Relaxed structures: Sr2CaIn2As4

Films of Sr2CaIn2As4 were cut with (010) or (110) faces. Each has the bulk's composition, and bare surfaces. Indices refer to the conventional cell of the ordered crystal (C2/m). The in-plane lattice was held at the bulk's, and all atoms relaxed.

The (010) surface of Sr2CaIn2As4 (C2/m), 8.5 Å film, relaxed in PBEsol (our DFT code):
36
Lattice="15.4276 -0.0007 0 -1.2384 7.2899 0 0 0 19.3405" pbc="T T F"
In 2.299 1.666 5.872
In 11.888 5.625 5.86
As 10.099 3.512 6.404
As 4.092 3.77 6.41
Ca 7.097 3.64 6.8
Sr 9.818 0.529 6.857
As -0.251 2.517 6.864
As 14.447 4.762 6.852
Sr 4.385 6.753 6.865
As 3.097 0.131 8.385
As 11.095 7.155 8.39
In 4.66 2.448 8.59
Sr 12.618 3.034 8.583
Sr 1.571 4.257 8.583
In 9.534 4.838 8.583
Ca 14.188 7.283 8.555
As 7.114 1.444 8.684
As 7.079 5.846 8.675
As -0.02 2.201 10.656
As 14.205 5.087 10.666
Sr 9.904 0.61 10.757
In 2.435 1.196 10.75
Ca 7.095 3.651 10.785
In 11.75 6.096 10.758
Sr 4.285 6.677 10.758
As 3.997 3.513 10.956
As 10.189 3.779 10.95
Ca 15.425 0.003 12.54
As 7.346 1.128 12.477
Sr 12.704 3.115 12.484
Sr 1.471 4.181 12.475
As 6.837 6.171 12.489
As 12.424 0.131 12.937
As 1.765 7.165 12.931
In 4.796 1.979 13.469
In 9.396 5.308 13.48

The (010) surface of Sr2CaIn2As4 (C2/m), 8.5 Å film, relaxed in r2SCAN (VASP):
36
Lattice="15.6216 0.0131 0 -1.2474 7.4437 0 0 0 19.3405" pbc="T T F"
In 2.359 1.781 5.794
In 12.017 5.679 5.777
As 10.243 3.572 6.421
As 4.135 3.88 6.425
As -0.225 2.605 6.793
Ca 7.19 3.725 6.788
As 14.61 4.843 6.784
Sr 9.911 0.572 6.89
Sr 4.471 6.88 6.895
As 3.144 0.16 8.387
As 11.231 7.296 8.392
Sr 12.81 3.071 8.543
Sr 1.563 4.388 8.546
Ca 14.373 7.453 8.525
In 4.695 2.495 8.579
In 9.682 4.961 8.573
As 7.158 1.525 8.674
As 7.217 5.93 8.667
As 0.029 2.203 10.667
As 14.344 5.255 10.674
Sr 9.998 0.67 10.797
In 2.492 1.234 10.762
Ca 7.188 3.732 10.816
In 11.879 6.224 10.768
Sr 4.377 6.784 10.795
As 10.33 3.889 10.948
As 4.043 3.568 10.953
Sr 1.469 4.292 12.446
As 7.412 1.123 12.547
Sr 12.897 3.169 12.45
Ca 15.619 0.017 12.553
As 6.951 6.342 12.556
As 12.566 0.169 12.919
As 1.805 7.292 12.916
In 4.828 1.947 13.546
In 9.544 5.506 13.564

The (110) surface of Sr2CaIn2As4 (C2/m), 8.1 Å film, relaxed in PBEsol (our DFT code):
18
Lattice="7.3943 0.0002 0 -2.4053 7.8927 0 0 0 20.9865" pbc="T T F"
As 2.523 0.523 6.737
In -0.848 6.162 7.136
As 0.717 4.19 7.705
Sr 3.538 3.031 7.964
Ca 0.249 1.24 8.438
As 4.545 5.929 8.997
Sr 1.612 7.146 9.237
In -0.734 4.152 9.865
As 5.307 1.958 10.253
As 2.088 1.436 10.733
In -1.671 7.134 11.122
Sr 3.377 4.14 11.749
As 0.444 5.358 11.989
Ca -0.249 2.154 12.549
Sr 3.856 0.363 13.022
As 4.272 7.096 13.282
In -1.557 5.124 13.851
As 4.872 2.871 14.25
